Relaxed structures: GeSi2

Films of GeSi2 with (100) faces were cut to different thicknesses. Hydrogen caps every broken bond. Indices refer to the conventional cell of the ordered crystal (C2/m). On the cubic axes of the simpler crystal in which Si and Ge aren't told apart, (100) is of the type {110}. The in-plane lattice was held at the bulk's, and all atoms relaxed.

The (100) surface of GeSi2 (C2/m), 5.8 Å film, hydrogen-capped, relaxed in PBEsol (GPAW):
10
Lattice="3.9084 0 0 0 5.5096 0 0 0 19.3873" pbc="T T F"
H 1.954 0.198 6.545
H 0 2.579 6.503
Ge 0 3.476 7.783
Si 1.954 4.846 7.784
Si 1.954 0.708 9.684
Si 0 2.042 9.703
Si 0 3.413 11.603
Ge 1.954 4.783 11.604
H 0 2.552 12.843
H 1.954 0.171 12.885

The (100) surface of GeSi2 (C2/m), 17.5 Å film, hydrogen-capped, relaxed in PBEsol (GPAW):
22
Lattice="3.9084 0 0 0 5.5096 0 0 0 31.0823" pbc="T T F"
H 1.954 0.186 6.531
H 0 2.571 6.515
Ge 0 3.475 7.792
Si 1.954 4.845 7.779
Si 1.954 0.709 9.68
Si 0 2.043 9.717
Si 0 3.4 11.637
Ge 1.954 4.795 11.618
Ge 1.954 0.704 13.625
Si 0 2.099 13.594
Si 0 3.458 15.514
Si 1.954 4.791 15.568
Si 1.954 0.64 17.488
Ge 0 2.036 17.457
Si 1.954 4.849 19.445
Ge 0 3.454 19.464
Si 1.954 0.697 21.365
Si 0 2.031 21.403
Si 0 3.404 23.303
Ge 1.954 4.774 23.29
H 1.954 0.169 24.567
H 0 2.554 24.551
